Relaxed structures: Al2TiO5

In Al2TiO5, one O atom in 30 (next to 3 Al and 1 Ti) was replaced by C or Ge. All runs used one cell of 48 atoms, in which the atoms and the lattice relaxed.

C substituting for O (next to 3 Al and 1 Ti) in Al2TiO5 (Cmcm), 1 in 30, spin-polarized, relaxed in HSE06:
48
Lattice="5.4001 -4.685 0.0153 -5.4001 -4.685 0.0153 0 0.0316 -9.7231" pbc="T T T"
Al 0.008 -8.052 -9.174
Al -1.808 -3.367 -9.19
Al 1.8 -3.349 -9.151
O -1.784 -7.604 -9.025
O 1.8 -7.606 -9.011
O -0.016 -2.919 -9.04
O -1.796 -5.093 -8.592
O -0.004 -0.408 -8.607
O 1.8 -5.087 -8.548
O 0.004 -7.112 -7.252
Ti -1.79 -6.38 -7.304
Ti 1.8 -6.401 -7.279
O -1.804 -2.427 -7.267
O 1.8 -2.434 -7.316
Ti -0.01 -1.695 -7.319
O -0.058 -0.359 -6.053
O 1.8 -5.11 -5.977
O -1.742 -5.044 -6.037
O 0.024 -2.865 -5.563
O -1.824 -7.55 -5.548
O 1.8 -7.599 -5.486
Al 1.8 -3.389 -5.476
Al -0.012 -8.007 -5.403
Al -1.788 -3.322 -5.418
Al -1.691 -5.905 -4.387
Al -0.109 -1.22 -4.403
Al 1.8 -5.976 -4.286
O 0.013 -6.426 -4.188
O -1.813 -1.741 -4.204
C -3.6 -6.16 -4.091
O -0.15 -8.883 -3.731
O -1.65 -4.198 -3.746
O 1.8 -4.188 -3.746
Ti -0.01 -7.674 -2.382
O 1.8 -6.919 -2.421
Ti -1.79 -2.989 -2.398
Ti 1.8 -2.986 -2.357
O -0.019 -2.302 -2.262
O -1.781 -6.987 -2.247
O 0.035 -8.986 -1.122
O -1.835 -4.301 -1.137
O 1.8 -4.299 -1.104
O 0.024 -6.474 -0.593
O -1.824 -1.789 -0.609
O 1.8 -1.798 -0.591
Al -1.794 -6.044 -0.527
Al 1.8 -6.022 -0.493
Al -0.006 -1.359 -0.542

C substituting for O (next to 3 Al and 1 Ti) in Al2TiO5 (Cmcm), 1 in 30, spin-polarized, relaxed in PBEsol:
48
Lattice="5.4412 -4.6898 0.0017 -5.4412 -4.6898 0.0017 0 0.0035 -9.6653" pbc="T T T"
Al 0.004 -8.07 -9.12
Al -1.817 -3.38 -9.122
Al 1.814 -3.373 -9.117
O -1.807 -7.634 -9.009
O 1.814 -7.637 -8.997
O -0.007 -2.944 -9.011
O -1.814 -5.119 -8.538
O 1.814 -5.117 -8.52
O 0 -0.429 -8.539
Ti 1.814 -6.454 -7.261
Ti -1.805 -6.43 -7.26
O 1.814 -2.481 -7.264
Ti -0.009 -1.74 -7.262
O 0.002 -7.172 -7.243
O -1.816 -2.482 -7.245
O -1.754 -5.094 -5.996
O 1.814 -5.142 -5.97
O -0.059 -0.404 -5.997
O -1.828 -7.606 -5.516
O 1.814 -7.645 -5.482
Al 1.814 -3.41 -5.466
O 0.015 -2.916 -5.518
Al -0.005 -8.053 -5.391
Al -1.809 -3.363 -5.393
Al -1.701 -5.961 -4.314
Al 1.814 -5.998 -4.278
Al -0.113 -1.272 -4.315
O 0.029 -6.455 -4.193
O -1.843 -1.765 -4.195
C -3.627 -6.194 -4.12
O -0.132 -8.921 -3.707
O -1.682 -4.231 -3.709
O 1.814 -4.209 -3.733
Ti -0.004 -7.658 -2.389
O 1.814 -6.899 -2.413
Ti -1.81 -2.968 -2.39
Ti 1.814 -2.942 -2.392
O -1.783 -6.937 -2.317
O -0.03 -2.247 -2.319
O 0.026 -8.98 -1.134
O -1.84 -4.29 -1.136
O 1.814 -4.281 -1.135
O 0.016 -6.461 -0.61
O -1.829 -1.771 -0.611
O 1.814 -1.778 -0.618
Al -1.808 -6.036 -0.541
Al 1.814 -6.02 -0.533
Al -0.005 -1.347 -0.543

C substituting for O (next to 3 Al and 1 Ti) in Al2TiO5 (Cmcm), 1 in 30, spin-polarized, relaxed in r2SCAN:
48
Lattice="5.4157 -4.688 0.0092 -5.4157 -4.688 0.0092 0 0.019 -9.7197" pbc="T T T"
Al 0.007 -8.063 -9.172
Al -1.812 -3.375 -9.181
Al 1.805 -3.361 -9.159
O -0.012 -2.936 -9.054
O -1.793 -7.624 -9.044
O 1.805 -7.627 -9.03
O -1.803 -5.104 -8.59
O 1.805 -5.101 -8.56
O -0.002 -0.417 -8.6
O 0.002 -7.15 -7.264
Ti -1.796 -6.404 -7.302
Ti 1.805 -6.427 -7.29
O -1.808 -2.462 -7.273
O 1.805 -2.465 -7.31
Ti -0.009 -1.716 -7.311
O -1.744 -5.066 -6.029
O 1.805 -5.127 -5.985
O -0.061 -0.378 -6.038
O -1.827 -7.578 -5.54
O 1.805 -7.629 -5.491
Al 1.805 -3.404 -5.486
O 0.022 -2.89 -5.549
Al -0.011 -8.029 -5.41
Al -1.795 -3.341 -5.419
Al -1.693 -5.928 -4.367
Al -0.113 -1.24 -4.376
Al 1.805 -5.987 -4.291
O 0.021 -6.436 -4.206
O -1.826 -1.748 -4.215
C -3.61 -6.164 -4.111
O 1.805 -4.2 -3.754
O -0.149 -8.902 -3.732
O -1.656 -4.214 -3.742
Ti -0.008 -7.669 -2.391
O 1.805 -6.902 -2.424
Ti -1.798 -2.981 -2.4
Ti 1.805 -2.965 -2.382
O -1.78 -6.957 -2.28
O -0.025 -2.27 -2.289
O 0.032 -8.986 -1.126
O -1.837 -4.298 -1.135
O 1.805 -4.291 -1.119
O 0.021 -6.465 -0.596
O -1.826 -1.777 -0.606
O 1.805 -1.785 -0.598
Al -1.799 -6.04 -0.534
Al 1.805 -6.019 -0.514
Al -0.006 -1.353 -0.543

C substituting for O (next to 3 Al and 1 Ti) in Al2TiO5 (Cmcm), 1 in 30, spin-polarized, relaxed in HISS:
48
Lattice="5.3782 -4.6675 0.0158 -5.3782 -4.6675 0.0158 0 0.0325 -9.6928" pbc="T T T"
Al -1.801 -3.361 -9.163
Al 0.009 -8.028 -9.147
Al 1.793 -3.341 -9.119
O -1.775 -7.576 -8.992
O 1.793 -7.577 -8.976
O -0.018 -2.908 -9.007
O -1.788 -5.077 -8.568
O -0.005 -0.409 -8.583
O 1.793 -5.071 -8.519
Ti -1.783 -6.357 -7.281
Ti 1.793 -6.381 -7.253
O 1.793 -2.417 -7.295
Ti -0.01 -1.689 -7.296
O 0.003 -7.079 -7.224
O -1.796 -2.411 -7.24
O 1.793 -5.094 -5.954
O -1.732 -5.025 -6.019
O -0.061 -0.358 -6.034
O 1.793 -7.569 -5.471
O -1.819 -7.518 -5.534
Al 1.793 -3.382 -5.46
O 0.027 -2.85 -5.549
Al -0.015 -7.979 -5.388
Al -1.778 -3.311 -5.404
Al -1.684 -5.875 -4.373
Al -0.108 -1.208 -4.389
Al 1.793 -5.949 -4.267
O 0.011 -6.4 -4.168
O -1.804 -1.733 -4.184
C -3.585 -6.127 -4.072
O -0.154 -8.845 -3.722
O -1.639 -4.177 -3.738
O 1.793 -4.166 -3.736
Ti -0.01 -7.642 -2.377
O 1.793 -6.899 -2.419
Ti -1.783 -2.975 -2.393
Ti 1.793 -2.976 -2.345
O -0.018 -2.301 -2.251
O -1.774 -6.969 -2.236
O 0.037 -8.952 -1.119
O -1.829 -4.284 -1.135
O 1.793 -4.283 -1.098
O 0.026 -6.453 -0.597
O -1.819 -1.786 -0.613
O 1.793 -1.795 -0.591
Al -1.786 -6.018 -0.527
Al 1.793 -5.995 -0.487
Al -0.006 -1.351 -0.543

Ge substituting for O (next to 3 Al and 1 Ti) in Al2TiO5 (Cmcm), 1 in 30, relaxed in HSE06:
48
Lattice="5.3815 -4.6953 0.3116 -5.3815 -4.6953 0.3116 0 0.6436 -10.4217" pbc="T T T"
Al 1.794 -2.941 -9.645
Al -1.782 -2.888 -9.548
O 0.034 -2.461 -9.454
Al -0.012 -7.584 -9.237
O 1.794 -7.183 -9.181
O 0.01 0.102 -9.176
O -1.827 -7.156 -9.142
O -1.804 -4.593 -8.864
O 1.794 -4.605 -8.903
O -1.799 -1.787 -7.919
Ti -0.034 -1.117 -7.815
O 0.005 -6.483 -7.608
Ti 1.794 -5.86 -7.583
O 1.794 -1.829 -7.644
Ti -1.76 -5.812 -7.503
O -0.042 0.225 -6.525
O 1.794 -4.451 -6.313
O -1.752 -4.471 -6.213
Al 1.794 -2.7 -5.962
O -0.093 -2.283 -5.985
O -1.701 -6.978 -5.673
O 1.794 -7.014 -5.694
Al -1.852 -2.775 -5.509
Al 0.059 -7.47 -5.198
Al -0.233 -0.658 -4.925
Al 1.794 -5.243 -4.705
Al -1.561 -5.353 -4.613
O 0.137 -5.791 -4.324
O 3.45 -5.791 -4.324
O 1.794 -3.479 -3.955
O -1.727 -3.658 -3.873
O -0.066 -8.353 -3.561
Ge -3.588 -5.922 -3.424
Ti 1.794 -3.186 -2.081
Ti -1.798 -3.269 -2.037
O -0.045 -2.676 -1.902
Ti 0.005 -7.964 -1.725
O 1.794 -7.282 -1.691
O -1.749 -7.372 -1.59
O 1.794 -4.576 -0.857
O -1.781 -4.58 -0.82
O -0.013 -9.275 -0.508
O -1.8 -2.001 -0.385
O 1.794 -1.991 -0.39
Al -0.002 -1.571 -0.354
O 0.006 -6.696 -0.073
Al 1.794 -6.254 -0.087
Al -1.792 -6.266 -0.042

Ge substituting for O (next to 3 Al and 1 Ti) in Al2TiO5 (Cmcm), 1 in 30, relaxed in PBEsol:
48
Lattice="5.4004 -4.7045 0.3128 -5.4004 -4.7045 0.3128 0 0.6491 -10.396" pbc="T T T"
Al 1.8 -2.934 -9.575
Al -1.789 -2.903 -9.525
O 0.023 -2.475 -9.436
Al -0.011 -7.608 -9.212
O 1.8 -7.204 -9.154
O 0.007 0.095 -9.151
O -1.824 -7.179 -9.123
O 1.8 -4.618 -8.866
O -1.807 -4.61 -8.838
O -1.806 -1.829 -7.858
Ti -0.033 -1.137 -7.791
O 1.8 -1.869 -7.655
O 0.005 -6.533 -7.546
Ti 1.8 -5.889 -7.542
Ti -1.767 -5.842 -7.478
O -0.037 0.236 -6.528
O 1.8 -4.453 -6.302
O -1.763 -4.469 -6.215
O -0.072 -2.278 -5.956
Al 1.8 -2.699 -5.914
O 1.8 -7.015 -5.676
O -1.729 -6.982 -5.644
Al -1.852 -2.756 -5.534
Al 0.052 -7.46 -5.221
Al -0.225 -0.636 -4.908
Al 1.8 -5.242 -4.685
Al -1.575 -5.341 -4.595
O 0.132 -5.78 -4.318
O 3.468 -5.78 -4.318
O 1.8 -3.448 -3.955
O -1.731 -3.632 -3.883
O -0.069 -8.336 -3.571
Ge -3.6 -5.869 -3.373
Ti 1.8 -3.207 -2.061
Ti -1.811 -3.279 -2.043
O -0.039 -2.675 -1.913
Ti 0.011 -7.984 -1.73
O 1.8 -7.292 -1.692
O -1.761 -7.38 -1.601
O 1.8 -4.591 -0.852
O -1.781 -4.596 -0.817
O -0.019 -9.301 -0.504
O -1.808 -2.007 -0.381
O 1.8 -1.996 -0.381
Al -0.006 -1.584 -0.356
O 0.008 -6.711 -0.068
Al 1.8 -6.275 -0.076
Al -1.795 -6.289 -0.044

Ge substituting for O (next to 3 Al and 1 Ti) in Al2TiO5 (Cmcm), 1 in 30, relaxed in r2SCAN:
48
Lattice="5.3864 -4.6998 0.3094 -5.3864 -4.6998 0.3094 0 0.6387 -10.431" pbc="T T T"
Al -1.783 -2.904 -9.56
Al 1.795 -2.949 -9.644
O 0.031 -2.479 -9.472
Al -0.013 -7.603 -9.25
O -1.826 -7.179 -9.163
O 1.795 -7.207 -9.196
O 0.009 0.092 -9.186
O -1.805 -4.608 -8.877
O 1.795 -4.619 -8.914
O -1.799 -1.825 -7.907
Ti -0.031 -1.133 -7.819
O 1.795 -1.861 -7.657
O 0.004 -6.525 -7.598
Ti 1.795 -5.884 -7.585
Ti -1.764 -5.832 -7.51
O -0.046 0.226 -6.536
O 1.795 -4.463 -6.321
O -1.749 -4.473 -6.226
O -0.08 -2.286 -5.971
Al 1.795 -2.715 -5.949
O -1.716 -6.986 -5.662
O 1.795 -7.029 -5.693
Al -1.849 -2.773 -5.53
Al 0.054 -7.472 -5.221
Al -0.232 -0.65 -4.927
Al 1.795 -5.25 -4.708
Al -1.563 -5.349 -4.618
O 0.135 -5.79 -4.333
O 3.455 -5.79 -4.333
O 1.795 -3.468 -3.982
O -1.719 -3.65 -3.894
O -0.076 -8.35 -3.584
Ge -3.591 -5.883 -3.423
Ti -1.803 -3.274 -2.051
Ti 1.795 -3.19 -2.091
O -0.044 -2.666 -1.914
Ti 0.008 -7.974 -1.742
O 1.795 -7.275 -1.707
O -1.752 -7.365 -1.605
O 1.795 -4.58 -0.862
O -1.777 -4.587 -0.818
O -0.019 -9.287 -0.509
O -1.804 -2.001 -0.378
O 1.795 -1.989 -0.386
Al -0.004 -1.575 -0.356
O 0.008 -6.701 -0.069
Al 1.795 -6.26 -0.09
Al -1.791 -6.275 -0.047

Ge substituting for O (next to 3 Al and 1 Ti) in Al2TiO5 (Cmcm), 1 in 30, relaxed in HISS:
48
Lattice="5.3633 -4.6784 0.2981 -5.3633 -4.6784 0.2981 0 0.6151 -10.3646" pbc="T T T"
Al 1.788 -2.963 -9.608
Al -1.775 -2.905 -9.5
O 0.035 -2.475 -9.403
Al -0.013 -7.583 -9.202
O -1.823 -7.153 -9.105
O 1.788 -7.183 -9.141
O 0.009 0.074 -9.128
O 1.788 -4.618 -8.868
O -1.797 -4.604 -8.83
O -1.79 -1.807 -7.872
Ti -0.031 -1.141 -7.771
O 0.002 -6.485 -7.574
Ti 1.788 -5.874 -7.555
O 1.788 -1.839 -7.597
Ti -1.757 -5.819 -7.473
O -0.048 0.202 -6.488
O 1.788 -4.469 -6.293
O -1.739 -4.476 -6.19
O -0.085 -2.292 -5.953
Al 1.788 -2.732 -5.934
O -1.703 -6.971 -5.655
O 1.788 -7.013 -5.681
Al -1.842 -2.786 -5.494
Al 0.055 -7.465 -5.195
Al -0.235 -0.668 -4.893
Al 1.788 -5.243 -4.685
Al -1.553 -5.347 -4.595
O 0.137 -5.791 -4.315
O 3.438 -5.791 -4.315
O 1.788 -3.469 -3.969
O -1.715 -3.659 -3.858
O -0.073 -8.338 -3.56
Ge -3.576 -5.912 -3.43
Ti 1.788 -3.153 -2.092
Ti -1.79 -3.243 -2.037
O -0.047 -2.663 -1.899
Ti 0.002 -7.921 -1.739
O 1.788 -7.249 -1.709
O -1.741 -7.341 -1.601
O 1.788 -4.55 -0.867
O -1.779 -4.555 -0.832
O -0.008 -9.233 -0.534
O -1.795 -1.991 -0.388
O 1.788 -1.982 -0.397
Al -0.001 -1.557 -0.358
O 0.007 -6.67 -0.09
Al -1.787 -6.235 -0.06
Al 1.788 -6.22 -0.108
